Relaxed structures: HgTe

Films of HgTe with (10-10) faces were cut to different thicknesses. Each has the bulk's composition, and bare surfaces. The in-plane lattice was held at the bulk's, and all atoms relaxed.

The (10-10) surface of HgTe (P3221), 5.2 Å film, relaxed in PBEsol (Quantum ESPRESSO):
8
Lattice="4.5126 0 0 0 10.1624 0 0 0 16.9088" pbc="T T F"
Te 4.056 1.201 6.096
Hg 1.8 2.419 7.15
Hg 1.8 6.989 7.361
Te 4.056 9.018 7.977
Te 1.799 4.532 8.932
Hg 4.056 6.56 9.548
Hg 4.056 0.968 9.759
Te 1.8 2.187 10.813

The (10-10) surface of HgTe (P3221), 9.1 Å film, relaxed in PBEsol (Quantum ESPRESSO):
14
Lattice="4.5126 0 0 0 10.1624 0 0 0 20.8176" pbc="T T F"
Te 0.333 0.84 5.73
Hg 2.622 2.167 6.572
Hg 0.266 5.91 7.817
Te 3.061 8.274 8.185
Hg 0.716 10.155 8.484
Te 2.299 4.068 8.555
Te 1.985 1.694 10.409
Hg 2.845 6.775 10.409
Hg 0.716 3.395 12.334
Te 2.299 9.482 12.263
Te 3.061 5.276 12.633
Hg 0.266 7.64 13.001
Hg 2.622 1.22 14.246
Te 0.333 2.548 15.087

The (10-10) surface of HgTe (P3221), 13.0 Å film, relaxed in PBEsol (Quantum ESPRESSO):
20
Lattice="4.5126 0 0 0 10.1624 0 0 0 24.7264" pbc="T T F"
Te 4.044 1.205 5.855
Hg 1.723 2.647 6.488
Hg 0.733 6.725 7.844
Te 2.524 4.751 8.021
Te 3.32 8.519 8.304
Hg 4.341 1.078 8.693
Te 2.012 1.202 10.384
Hg 1.475 3.908 10.579
Hg 3.423 7.199 10.689
Te 3.91 4.933 12.115
Te 1.653 8.617 12.612
Hg 1.167 6.351 14.038
Hg 3.732 9.642 14.148
Te 4.269 2.186 14.343
Hg 2.085 2.31 16.033
Te 1.063 5.031 16.422
Te 0.267 8.799 16.706
Hg 2.99 6.825 16.882
Hg 3.98 0.74 18.239
Te 1.788 2.182 18.871
